Relaxed structures: H2Mg2SiO5

Biaxial strain was applied to H2Mg2SiO5 in the (001) plane. Positive strain is tensile. The atoms and the rest of the lattice relaxed, so that the only stress is the imposed one.

H2Mg2SiO5 (Imm2), -1% biaxial strain in the (001) plane, relaxed in r2SCAN (VASP):
{"group": "Imm2", "cell": {"a": 8.385, "b": 10.619, "c": 5.113}, "sites": [["H", "4c", 0.0897, 0, 0.844], ["H", "4c", 0.1175, 0, 0.3303], ["Mg", "8e", 0.2014, 0.3373, 0.9998], ["O", "2a", 0, 0, 0.9652], ["O", "2b", 0, 0.5, 0.3952], ["O", "4c", 0.1956, 0, 0.4699], ["O", "4d", 0, 0.3383, 0.8059], ["O", "8e", 0.1597, 0.2922, 0.3631], ["Si", "4d", 0, 0.3527, 0.4907]]}

H2Mg2SiO5 (Imm2), -1% biaxial strain in the (001) plane, relaxed in PBEsol (VASP):
{"group": "Imm2", "cell": {"a": 8.417, "b": 10.685, "c": 5.093}, "sites": [["H", "4c", 0.0899, 0, 0.8352], ["H", "4c", 0.1154, 0, 0.327], ["Mg", "8e", 0.2026, 0.3387, 0.0013], ["O", "2a", 0, 0, 0.9604], ["O", "2b", 0, 0.5, 0.3897], ["O", "4c", 0.1921, 0, 0.4723], ["O", "4d", 0, 0.3409, 0.8103], ["O", "8e", 0.1604, 0.2925, 0.3662], ["Si", "4d", 0, 0.3534, 0.4921]]}

H2Mg2SiO5 (Imm2), +1% biaxial strain in the (001) plane, relaxed in r2SCAN (VASP):
{"group": "Imm2", "cell": {"a": 8.555, "b": 10.833, "c": 5.016}, "sites": [["H", "4c", 0.0881, 0, 0.8335], ["H", "4c", 0.1199, 0, 0.3264], ["Mg", "8e", 0.2035, 0.3377, 0.9981], ["O", "2a", 0, 0, 0.957], ["O", "2b", 0, 0.5, 0.3996], ["O", "4c", 0.1984, 0, 0.4659], ["O", "4d", 0, 0.3396, 0.8151], ["O", "8e", 0.158, 0.2934, 0.369], ["Si", "4d", 0, 0.3543, 0.4936]]}

H2Mg2SiO5 (Imm2), +1% biaxial strain in the (001) plane, relaxed in PBEsol (VASP):
{"group": "Imm2", "cell": {"a": 8.587, "b": 10.901, "c": 4.991}, "sites": [["H", "4c", 0.0882, 0, 0.8231], ["H", "4c", 0.1179, 0, 0.3221], ["Mg", "8e", 0.2047, 0.339, 0.9996], ["O", "2a", 0, 0, 0.951], ["O", "2b", 0, 0.5, 0.3953], ["O", "4c", 0.1947, 0, 0.4681], ["O", "4d", 0, 0.342, 0.8204], ["O", "8e", 0.1588, 0.2937, 0.3726], ["Si", "4d", 0, 0.355, 0.4955]]}

H2Mg2SiO5 (Imm2), +2% biaxial strain in the (001) plane, relaxed in r2SCAN (VASP):
{"group": "Imm2", "cell": {"a": 8.639, "b": 10.941, "c": 4.965}, "sites": [["H", "4c", 0.0873, 0, 0.8281], ["H", "4c", 0.1212, 0, 0.3242], ["Mg", "8e", 0.2044, 0.338, 0.9972], ["O", "2a", 0, 0, 0.9529], ["O", "2b", 0, 0.5, 0.4015], ["O", "4c", 0.1996, 0, 0.464], ["O", "4d", 0, 0.3405, 0.8199], ["O", "8e", 0.1573, 0.294, 0.3721], ["Si", "4d", 0, 0.3551, 0.495]]}

H2Mg2SiO5 (Imm2), +2% biaxial strain in the (001) plane, relaxed in PBEsol (VASP):
{"group": "Imm2", "cell": {"a": 8.672, "b": 11.009, "c": 4.936}, "sites": [["H", "4c", 0.0875, 0.5, 0.8173], ["H", "4c", 0.1191, 0.5, 0.3195], ["Mg", "8e", 0.2057, 0.1607, 0.9986], ["O", "2a", 0, 0, 0.3975], ["O", "2b", 0, 0.5, 0.9467], ["O", "4c", 0.1959, 0.5, 0.4661], ["O", "4d", 0, 0.1572, 0.8258], ["O", "8e", 0.158, 0.2056, 0.3759], ["Si", "4d", 0, 0.1442, 0.4971]]}

H2Mg2SiO5 (Imm2), +2% biaxial strain in the (001) plane, other dimensions held, relaxed in r2SCAN (VASP):
{"group": "Imm2", "cell": {"a": 8.639, "b": 10.941, "c": 5.065}, "sites": [["H", "4c", 0.0875, 0.5, 0.8325], ["H", "4c", 0.1245, 0.5, 0.33], ["Mg", "8e", 0.2025, 0.1635, 0.9975], ["O", "2a", 0, 0, 0.4075], ["O", "2b", 0, 0.5, 0.9541], ["O", "4c", 0.2036, 0.5, 0.4658], ["O", "4d", 0, 0.1625, 0.8127], ["O", "8e", 0.1567, 0.2063, 0.3682], ["Si", "4d", 0, 0.1457, 0.4938]]}

H2Mg2SiO5 (Imm2), +2% biaxial strain in the (001) plane, other dimensions held, relaxed in PBEsol (VASP):
{"group": "Imm2", "cell": {"a": 8.672, "b": 11.009, "c": 5.043}, "sites": [["H", "4c", 0.0877, 0, 0.819], ["H", "4c", 0.123, 0, 0.3262], ["Mg", "8e", 0.2036, 0.3377, 0.9998], ["O", "2a", 0, 0, 0.9448], ["O", "2b", 0, 0.5, 0.4042], ["O", "4c", 0.2002, 0, 0.4688], ["O", "4d", 0, 0.3397, 0.8183], ["O", "8e", 0.1573, 0.2939, 0.3721], ["Si", "4d", 0, 0.3549, 0.4962]]}
